Relaxed structures: YO

Films of YO were cut with (10-10) or (11-20) faces. Each has the bulk's composition, and bare surfaces. The in-plane lattice was held at the bulk's, and all atoms relaxed.

The (10-10) surface of YO (R-3m), 10.3 Å film, relaxed in r2SCAN:
40
Lattice="3.5938 0 0 0 19.378 0 0 0 22.2729" pbc="T T F"
Y 1.797 13.064 6.183
O 1.797 15.089 6.544
Y 1.797 3.332 6.62
O 0 4.269 7.403
Y 0 16.137 7.439
Y 0 6.579 7.466
O 0 8.667 7.788
O 1.797 12.169 8.117
Y 1.797 0.085 8.346
O 1.797 17.282 8.353
O 1.797 2.319 8.517
Y 1.797 9.691 8.727
O 0 15.069 9.321
Y 0 12.784 9.371
Y 0 3.291 9.624
O 0 10.644 9.79
Y 1.797 16.099 10.48
O 1.797 4.265 10.667
Y 1.797 6.473 10.717
O 1.797 8.679 10.797
O 0 17.159 11.476
O 0 2.194 11.606
Y 0 19.364 11.556
Y 0 9.738 11.793
O 1.797 15.193 12.483
Y 1.797 3.168 12.648
Y 1.797 13.054 12.902
O 1.797 10.768 12.952
Y 0 16.146 13.546
O 0 4.14 13.756
Y 0 6.374 13.927
O 0 8.555 13.92
O 0 13.669 14.156
O 1.797 17.171 14.485
Y 1.797 9.7 14.834
Y 1.797 19.259 14.807
O 1.797 2.191 14.87
Y 0 3.127 15.653
O 0 10.749 15.729
Y 0 12.773 16.09

The (10-10) surface of YO (R-3m), 10.3 Å film, relaxed in PBEsol:
40
Lattice="3.5688 0 0 0 19.1791 0 0 0 22.2729" pbc="T T F"
Y 1.784 13 6.284
O 1.784 15.041 6.446
Y 1.784 3.285 6.641
O 0 4.229 7.41
Y 0 6.515 7.536
Y 0 15.927 7.45
O 0 8.583 7.809
O 1.784 11.955 8.161
Y 1.784 0.069 8.38
O 1.784 17.094 8.385
O 1.784 2.28 8.521
Y 1.784 9.611 8.763
Y 0 12.679 9.303
O 0 14.912 9.39
Y 0 3.246 9.629
O 0 10.538 9.833
Y 1.784 15.976 10.482
O 1.784 4.206 10.66
Y 1.784 6.388 10.715
O 1.784 8.556 10.794
O 0 17.016 11.478
Y 0 0.005 11.558
O 0 2.187 11.613
Y 0 9.596 11.791
O 1.784 15.034 12.44
Y 1.784 3.148 12.643
O 1.784 10.661 12.883
Y 1.784 12.893 12.97
Y 0 15.961 13.51
O 0 4.113 13.752
Y 0 6.324 13.893
O 0 8.479 13.888
O 0 13.617 14.111
O 1.784 16.989 14.464
Y 1.784 19.057 14.737
Y 1.784 9.645 14.823
O 1.784 2.164 14.863
Y 0 3.108 15.632
O 0 10.531 15.827
Y 0 12.572 15.989

The (11-20) surface of YO (R-3m), 10.7 Å film, relaxed in r2SCAN:
24
Lattice="6.7844 0.007 0 -1.9098 5.9244 0 0 0 21.9229" pbc="T T F"
Y -0.955 2.962 6.34
O 3.871 2.145 6.61
O 1.004 3.786 6.61
Y 3.392 0.003 6.698
Y 2.437 2.966 8.16
Y 0 0 8.279
O 2.084 0.652 8.298
O 2.791 5.28 8.298
O 3.741 2.292 10.037
Y -0.955 2.962 9.992
O 1.134 3.639 10.037
Y 3.392 0.003 10.151
Y 2.437 2.966 11.772
Y 0 0 11.931
O 2.088 0.677 11.885
O 2.786 5.254 11.885
O 3.745 2.318 13.625
Y -0.955 2.962 13.644
O 1.129 3.614 13.625
Y 3.392 0.003 13.763
Y 2.437 2.966 15.225
O 1.959 0.824 15.312
O 2.916 5.108 15.312
Y 0 0 15.583

The (11-20) surface of YO (R-3m), 10.7 Å film, relaxed in PBEsol:
24
Lattice="6.7169 0.0004 0 -1.8965 5.8833 0 0 0 21.9229" pbc="T T F"
Y -0.948 2.942 6.393
O 3.818 2.13 6.618
O 1.002 3.754 6.618
Y 3.358 0 6.726
Y 2.41 2.942 8.175
Y 0 0 8.319
O 2.064 0.645 8.32
O 2.757 5.239 8.32
O 3.702 2.272 10.04
Y -0.948 2.942 9.996
O 1.118 3.612 10.04
Y 3.358 0 10.158
Y 2.41 2.942 11.765
Y 0 0 11.927
O 2.066 0.67 11.883
O 2.754 5.214 11.883
O 3.705 2.297 13.603
Y -0.948 2.942 13.604
O 1.115 3.587 13.603
Y 3.358 0 13.748
Y 2.41 2.942 15.197
O 1.95 0.812 15.305
O 2.87 5.071 15.305
Y 0 0 15.53
